K3TiF7 (P4/mbm)

This crystal was modelled from Cs3TiF7 (P4/mbm) by replacing Cs by K.

PBE: plane-wave DFT (VASP), gave the structure
HSE06: hybrid DFT (VASP), at the PBE geometry
PET-MAD-S 1.6: machine-learned potential, relaxed for itself
r2SCAN: meta-GGA DFT (Quantum ESPRESSO), at the PBE geometry

Computing times, on virtual CPUs of a shared server
Method | k-points | One run
PBE (VASP) | 3×3×3 | not given
r2SCAN (Quantum ESPRESSO) | 3×3×3 | 3.8 min on 8 CPUs
HSE06 (VASP) | 2×2×2 | not given
PET-MAD-S 1.6 | n/a | under 1 s on 1 CPU
One run is the wall time to compute the 22-atom cell from scratch, at fixed geometry with those k-points, plus any analysis of its bands, orbitals and charges, which differs between methods.

A machine-learned potential finds that this structure, once disturbed, distorts and gains at least 15 meV per atom.

data_K3TiF7
_symmetry_space_group_name_H-M 'P4/mbm'
_symmetry_Int_Tables_number 127
_cell_length_a 8.043
_cell_length_b 8.043
_cell_length_c 5.785
_cell_angle_alpha 90
_cell_angle_beta 90
_cell_angle_gamma 90
loop_
_atom_site_label
_atom_site_fract_x
_atom_site_fract_y
_atom_site_fract_z
F1 0.1146 0.3854 0.2357
F2 0 0 0.5
F3 0.334 0.166 0
Ti1 0 0.5 0
K1 0.3068 0.1932 0.5
K2 0 0 0

Ti has 6 F at 1.89 Å.

Property | Method and value
Band gap (eV) | PBE gives 3.19, HSE06 gives 5.07, r2SCAN gives 3.82
Formation energy (eV/atom) | PBE gives −3.149, PET-MAD-S 1.6 gives −3.439
Volume per atom (Å³) | PBE gives 17.01, PET-MAD-S 1.6 gives 15.72
Bulk modulus (GPa) | PET-MAD-S 1.6 gives 34
Long-wavelength refractive index | PBE gives 1.47
Shear modulus (GPa) | PET-MAD-S 1.6 gives 14
Highest TO phonon at Γ (cm⁻¹) | PBE gives 614, PET-MAD-S 1.6 gives 634

In PBE the gap is direct; the valence edge is mainly F p; the conduction edge is mainly Ti d.

At 0 K, PBE finds it unstable, with imaginary vibration at the zone centre (down to 65i cm⁻¹).